Relaxed structures: GaAl2N3

Biaxial strain was applied to GaAl2N3 in the (001) plane. Positive strain is tensile. Indices refer to the conventional cell of the ordered crystal (Cmc21). On the hexagonal axes of the simpler crystal in which Al and Ga aren't told apart, (001) is of the type {0001}. The atoms and the rest of the lattice relaxed, so that the only stress is the imposed one.

GaAl2N3 (Cmc21), relaxed in PBEsol:
{"group": "Cmc2_1", "cell": {"a": 3.137, "b": 16.276, "c": 5.061}, "sites": [["Al", "4a", 0, 0.2767, 0.0009], ["Al", "4a", 0, 0.3875, 0.4998], ["Ga", "4a", 0, 0.0561, 0.4985], ["N", "4a", 0, 0.058, 0.1127], ["N", "4a", 0, 0.2775, 0.6228], ["N", "4a", 0, 0.386, 0.1254]]}

GaAl2N3 (Cmc21), -0.8% biaxial strain in the (001) plane, relaxed in PBEsol:
{"group": "Cmc2_1", "cell": {"a": 3.112, "b": 16.146, "c": 5.083}, "sites": [["Al", "4a", 0, 0.2767, 0], ["Al", "4a", 0, 0.3875, 0.4987], ["Ga", "4a", 0, 0.0561, 0.4971], ["N", "4a", 0, 0.058, 0.1136], ["N", "4a", 0, 0.2775, 0.624], ["N", "4a", 0, 0.3861, 0.1265]]}

GaAl2N3 (Cmc21), -1.6% biaxial strain in the (001) plane, relaxed in PBEsol:
{"group": "Cmc2_1", "cell": {"a": 3.087, "b": 16.016, "c": 5.104}, "sites": [["Al", "4a", 0, 0.2767, 0.9991], ["Al", "4a", 0, 0.3875, 0.4977], ["Ga", "4a", 0, 0.0561, 0.4957], ["N", "4a", 0, 0.058, 0.1145], ["N", "4a", 0, 0.2775, 0.6253], ["N", "4a", 0, 0.3861, 0.1276]]}

GaAl2N3 (Cmc21), -2.4% biaxial strain in the (001) plane, relaxed in PBEsol:
{"group": "Cmc2_1", "cell": {"a": 3.062, "b": 15.886, "c": 5.125}, "sites": [["Al", "4a", 0, 0.2767, 0.9983], ["Al", "4a", 0, 0.3875, 0.4966], ["Ga", "4a", 0, 0.0562, 0.4943], ["N", "4a", 0, 0.058, 0.1155], ["N", "4a", 0, 0.2775, 0.6266], ["N", "4a", 0, 0.3861, 0.1288]]}

GaAl2N3 (Cmc21), -2.4% biaxial strain in the (001) plane, other dimensions held, relaxed in PBEsol:
{"group": "Cmc2_1", "cell": {"a": 3.062, "b": 15.886, "c": 5.061}, "sites": [["Al", "4a", 0, 0.2766, 0.9992], ["Al", "4a", 0, 0.3875, 0.4976], ["Ga", "4a", 0, 0.0562, 0.4954], ["N", "4a", 0, 0.058, 0.1144], ["N", "4a", 0, 0.2775, 0.6256], ["N", "4a", 0, 0.386, 0.1277]]}
